Cu2HgCl3I (P1)

This crystal was modelled from Cu2HgBr3I (P1) by replacing Br by Cl.

How was it computed?
Our DFT code relaxed the cell in HSE06, with our DFT code's soft PAW datasets, plane waves to 420 eV, Gaussian smearing of 0.02 eV, and energies, forces and stresses corrected to twice the k-points along each axis by r2SCAN's change. A copy was also relaxed with r2SCAN (our DFT code) and the machine-learned potential PET-OMAD-S.

Computing times, on virtual CPUs of a shared AMD EPYC server
Method | k-points | One run
HSE06 (our DFT code) | 3×3×3 | 1.7 min on 1 CPU
r2SCAN (our DFT code) | 5×5×5 | 2.5 min on 1 CPU
LAK (VASP) | 5×5×5 | not given
HLE17 (VASP) | 5×5×5 | not given
B1WC (VASP) | 3×3×3 | not given
PET-OMAD-S | n/a | under 1 s on 1 CPU
One run is the wall time to compute the 7-atom cell from scratch, at fixed geometry with those k-points, plus any analysis of its bands, orbitals and charges, which differs between methods. Semilocal runs correct the energies, forces and stresses of HSE06 (our DFT code) for a coarse k-mesh, and a single run's time leaves them out.

Spin-orbit coupling is left out of the properties listed below, though the crystal holds Hg and I. The formation energy's elemental references include the I2 molecule. The HSE06 k-mesh is coarse, which can put its gap about 0.05 eV off.

Where are the atoms?
The crystal is triclinic (P1). Its primitive cell in POSCAR format:
Cu2HgCl3I
1.0
5.8222 -0.07 0.0956
-0.236 5.8189 0.0522
-2.5668 -2.7169 5.6468
Cu Cl I Hg
2 3 1 1
Direct
0.9977 0.9941 0.9861
0.2589 0.7707 0.514
0.1444 0.1127 0.7524
0.3173 0.8506 0.217
0.6165 0.6777 0.7517
0.8961 0.3601 0.2929
0.5246 0.5077 0.0202

What is known of its stability?
At 0 K, HSE06 finds no imaginary vibration at the zone centre.

What does the calculation predict?
Property | HSE06 | r2SCAN | PET-OMAD-S
Band gap (eV) | 1.84 | 0.53 | n/a
Formation energy (eV/atom) | −0.628 | −0.591 | −0.477
Volume per atom (Å³) | 27.65 | 26.61 | 25.61
Bulk modulus (GPa) | n/a | n/a | 21
Harmonic-mean electron mass (m_e) | n/a | 0.301 | n/a
Harmonic-mean hole mass (m_e) | n/a | 1.31 | n/a

In HSE06 the gap is direct.